Relaxed structures: CdMgTe2

In CdMgTe2, every Te atom was replaced by S or Se. Each began in the structure of CdMgTe2, and the atoms and the lattice relaxed within its symmetry.

CdMgTe2 (P-6m2), unstable to distortion according to a learned potential, relaxed in rev-vdW-DF2 (VASP):
{"group": "P-6m2", "cell": {"a": 4.634, "c": 15.388}, "sites": [["Cd", "2i", "2/3", "1/3", 0.4066], ["Mg", "2g", 0, 0, 0.1619], ["Te", "2g", 0, 0, 0.3474], ["Te", "2h", "1/3", "2/3", 0.1124]]}

CdMgS2 (P-6m2), unstable to distortion according to a learned potential, relaxed in rev-vdW-DF2 (VASP):
{"group": "P-6m2", "cell": {"a": 4.198, "c": 13.956}, "sites": [["Cd", "2i", "2/3", "1/3", 0.3362], ["Mg", "2g", 0, 0, 0.1666], ["S", "2g", 0, 0, 0.3634], ["S", "2h", "1/3", "2/3", 0.1459]]}

CdMgSe2 (P-6m2), unstable to distortion according to a learned potential, relaxed in rev-vdW-DF2 (VASP):
{"group": "P-6m2", "cell": {"a": 4.39, "c": 14.447}, "sites": [["Cd", "2i", "2/3", "1/3", 0.3859], ["Mg", "2g", 0, 0, 0.1595], ["Se", "2g", 0, 0, 0.3527], ["Se", "2h", "1/3", "2/3", 0.1389]]}
